Relaxed structures: TiMoN2

In TiMoN2, every Ti atom was replaced by V or Zr. Each began in the structure of TiMoN2, and the atoms and the lattice relaxed within its symmetry.

ZrMoN2 (R-3m), held on the lattice of TiMoN2, relaxed in PBE (VASP):
{"group": "R-3m", "cell": {"a": 3.008, "c": 15.087}, "sites": [["Mo", "3b", 0, 0, 0.5], ["N", "6c", 0, 0, 0.2479], ["Zr", "3a", 0, 0, 0]]}
